Computed properties of TiNbMoP3 (P3m1)

This crystal was derived from TaNbMoP3 (P3m1; itself made from MoP by substitution) by replacing Ta by Ti.

We optimised the atoms and lattice with plane-wave PBEsol, keeping the symmetry. For comparison we relaxed it with the machine-learned potential PET-OMat-S.

Computing times, on virtual CPUs of a shared Intel Xeon (Granite Rapids) server
Method | k-points | One run
PBEsol | 14×14×4 | 66 s on 1 CPU
PET-OMat-S | n/a | under 1 s on 1 CPU
One run is the wall time to compute the 6-atom cell from scratch, at fixed geometry with those k-points, plus any analysis of its bands, orbitals and charges, which differs between methods.

The formation energy's elemental references include orthorhombic P. The plasma energy is the unscreened one, from the bands' slopes on the Fermi surface, which was sampled on a fine grid of its own, and not on the k-mesh. It is not the plasmon's energy, which is shifted by transitions between bands. Among metals that have been measured, Drude fits to optical data mostly come within 10% of such values for simple and noble metals. They are up to about 40% lower for transition metals and their compounds, and lower still for strongly correlated ones. The mean over directions is a root mean square. The product ρλ of resistivity and mean free path follows from the Fermi surface alone, which was sampled on a fine grid of its own, and not on the k-mesh. It assumes one mean free path λ for all electrons, and gives neither ρ nor λ by itself. The smaller it is, the less resistivity a thin film's or wire's surfaces add. As a guide to real films it is rough: among metals that have been measured, fits to resistivity against thickness match it for some, and are larger for most, at times tenfold. The mean over directions is a harmonic one, and can be far from the value in any one direction: here the values in the basal plane and along c differ by a factor of up to 1.5.

data_TiNbMoP3
_symmetry_space_group_name_H-M 'P3m1'
_symmetry_Int_Tables_number 156
_cell_length_a 3.232
_cell_length_b 3.232
_cell_length_c 9.838
_cell_angle_alpha 90
_cell_angle_beta 90
_cell_angle_gamma 120
loop_
_atom_site_label
_atom_site_fract_x
_atom_site_fract_y
_atom_site_fract_z
P1 0.3333 0.6667 0.1717
P2 0.3333 0.6667 0.4927
P3 0.3333 0.6667 0.8354
Nb1 0 0 0.6655
Mo1 0 0 0.3327
Ti1 0 0 0.002

Method | Formation energy (eV/atom) | Volume per atom (Å³) | Drude plasma energy (mean over directions), in eV | Resistivity times mean free path, ρλ (mean over directions), in 10⁻¹⁶ Ω m²
PBEsol | −1.007 | 14.83 | 2.07 | 26.7
PET-OMat-S | −0.904 | 15.32 | n/a | n/a

It has no band gap in PBEsol, and the states at the Fermi level are mainly Ti d and Nb d.

At 0 K, PBEsol finds no imaginary vibration in a supercell of 108 atoms.